Computed properties of VZrTi2N2 (Amm2)

VZrTi2N2 was built from HfZrTi2N2 (Amm2; itself made from Ti2N by substitution) by replacing Hf by V.

Method
Our DFT code relaxed the cell in r2SCAN, with our DFT code's soft PAW datasets, plane waves to 500 eV, Gaussian smearing of 0.1 eV. A copy was also relaxed with PBEsol (our DFT code).

Computing times, on virtual CPUs of a shared Intel Xeon (Granite Rapids) server
Method | k-points | One run
r2SCAN (our DFT code) | 11×7×7 | 1.7 min on 1 CPU
PBEsol (our DFT code) | 11×7×7 | 63 s on 1 CPU
LAK (VASP) | 11×7×7 | not given
One run is the wall time to compute the 6-atom cell from scratch, at fixed geometry with those k-points, plus any analysis of its bands, orbitals and charges, which differs between methods.

A machine-learned potential finds that this structure, once disturbed, distorts and gains at least 6 meV per atom. The plasma energy is the unscreened one, from the bands' slopes on the Fermi surface, which was sampled on a fine grid of its own, and not on the k-mesh. It is not the plasmon's energy, which is shifted by transitions between bands. Among metals that have been measured, Drude fits to optical data mostly come within 10% of such values for simple and noble metals. They are up to about 40% lower for transition metals and their compounds, and lower still for strongly correlated ones. The mean over directions is a root mean square. The product ρλ of resistivity and mean free path follows from the Fermi surface alone, which was sampled on a fine grid of its own, and not on the k-mesh. It assumes one mean free path λ for all electrons, and gives neither ρ nor λ by itself. The smaller it is, the less resistivity a thin film's or wire's surfaces add. As a guide to real films it is rough: among metals that have been measured, fits to resistivity against thickness match it for some, and are larger for most, at times tenfold. The mean over directions is a harmonic one.

Structure
The crystal is orthorhombic (Amm2). Its primitive cell in POSCAR format:
VZrTi2N2
1.0
3.0632 0 0
0 3.4944 3.5699
0 -3.4944 3.5699
N Ti Zr V
2 2 1 1
Direct
0.5 0.484 0.484
0 0.022 0.022
0 0.7012 0.2955
0 0.2955 0.7012
0.5 0.7932 0.7932
0.5 0.2042 0.2042

Stability
At 0 K, PBEsol finds it unstable against strain.

Properties
Method | Formation energy (eV/atom) | Volume per atom (Å³) | Drude plasma energy (mean over directions), in eV | Resistivity times mean free path, ρλ (mean over directions), in 10⁻¹⁶ Ω m²
r2SCAN | −1.261 | 12.74 | 3.36 | 15.4
PBEsol | −1.278 | 12.47 | 3.32 | 15.1

It has no band gap in r2SCAN, and the states at the Fermi level are mainly Ti d and V d.